Relaxed structures: BeO

Hydrostatic pressure was applied to BeO. The atoms and the lattice relaxed at each pressure.

BeO (P42/mnm), at 2.5 GPa, relaxed in r2SCAN (VASP):
{"group": "P4_2/mnm", "cell": {"a": 4.592, "c": 2.677}, "sites": [["Be", "4f", 0.1737, 0.1737, 0], ["O", "4g", 0.1891, 0.8109, 0]]}

BeO (P42/mnm), at 2.5 GPa, relaxed in PBEsol (VASP):
{"group": "P4_2/mnm", "cell": {"a": 4.593, "c": 2.682}, "sites": [["Be", "4f", 0.1734, 0.1734, 0], ["O", "4g", 0.189, 0.811, 0]]}

BeO (P42/mnm), at 2.5 GPa, relaxed in WC (GPAW):
{"group": "P4_2/mnm", "cell": {"a": 4.618, "c": 2.697}, "sites": [["Be", "4f", 0.1736, 0.1736, 0], ["O", "4g", 0.1888, 0.8112, 0]]}

BeO (P42/mnm), at 5 GPa, relaxed in r2SCAN (VASP):
{"group": "P4_2/mnm", "cell": {"a": 4.572, "c": 2.67}, "sites": [["Be", "4f", 0.1736, 0.1736, 0], ["O", "4g", 0.1893, 0.8107, 0]]}

BeO (P42/mnm), at 5 GPa, relaxed in PBEsol (VASP):
{"group": "P4_2/mnm", "cell": {"a": 4.573, "c": 2.674}, "sites": [["Be", "4f", 0.1733, 0.1733, 0], ["O", "4g", 0.1892, 0.8108, 0]]}

BeO (P42/mnm), at 5 GPa, relaxed in WC (GPAW):
{"group": "P4_2/mnm", "cell": {"a": 4.598, "c": 2.69}, "sites": [["Be", "4f", 0.1735, 0.1735, 0], ["O", "4g", 0.1891, 0.8109, 0]]}

BeO (P42/mnm), at 10 GPa, relaxed in r2SCAN (VASP):
{"group": "P4_2/mnm", "cell": {"a": 4.536, "c": 2.655}, "sites": [["Be", "4f", 0.1735, 0.1735, 0], ["O", "4g", 0.1897, 0.8103, 0]]}

BeO (P42/mnm), at 10 GPa, relaxed in PBEsol (VASP):
{"group": "P4_2/mnm", "cell": {"a": 4.536, "c": 2.66}, "sites": [["Be", "4f", 0.1732, 0.1732, 0], ["O", "4g", 0.1897, 0.8103, 0]]}

BeO (P42/mnm), at 10 GPa, relaxed in WC (GPAW):
{"group": "P4_2/mnm", "cell": {"a": 4.56, "c": 2.675}, "sites": [["Be", "4f", 0.1734, 0.1734, 0], ["O", "4g", 0.1895, 0.8105, 0]]}
